Y2SbTe2S (P-3m1)

This crystal was modelled from Bi2SbTe2S (P-3m1; itself made from BiTe by substitution) by replacing Bi by Y.

How was it computed?
r2SCAN: meta-GGA DFT (VASP), gave the structure
PBE: plane-wave DFT (Quantum ESPRESSO), relaxed for itself
MACE-MPA-0: machine-learned potential, relaxed for itself

Computing times, on virtual CPUs of a shared server
Method | k-points | One run
r2SCAN (VASP) | 10×10×4 | not given
r2SCAN (GPAW) | 10×10×4 | 3.7 min on 8 CPUs
PBE (Quantum ESPRESSO) | 10×10×4 | not given
MACE-MPA-0 | n/a | under 1 s on 1 CPU
One run is the wall time to compute the 6-atom cell from scratch, at fixed geometry with those k-points, plus any analysis of its bands, orbitals and charges, which differs between methods.

The cell's proportions changed by 48% as it relaxed. A machine-learned potential finds that this structure, once disturbed, distorts and gains at least 196 meV per atom. The density of states is a broadened average over interpolated bands, and can be 20% or more from the value at the Fermi level itself. The formation energy's elemental references include the S8 molecule.

What does the calculation predict?
Property | r2SCAN | PBE | MACE-MPA-0
Formation energy (eV/atom) | −1.179 | −1.040 | −1.040
Volume per atom (Å³) | 28.21 | 27.78 | 27.66
Density of states at E_F (states/eV per atom) | 0.54 | 0.54 | n/a

It has no band gap in r2SCAN, and the states at the Fermi level are mainly Y d and Sb p.

What is known of its stability?
At 0 K, MACE-MPA-0 finds it unstable against strain.

Where are the atoms?
The crystal is trigonal (P-3m1). Its primitive cell in fractional coordinates:
a, b, c = 3.993, 3.993, 12.26 Å; α, β, γ = 90°, 90°, 120°
S 0 0 0
Sb 0 0 0.5
Te 0.6667 0.3333 0.7104
Te 0.3333 0.6667 0.2896
Y 0.3333 0.6667 0.87
Y 0.6667 0.3333 0.13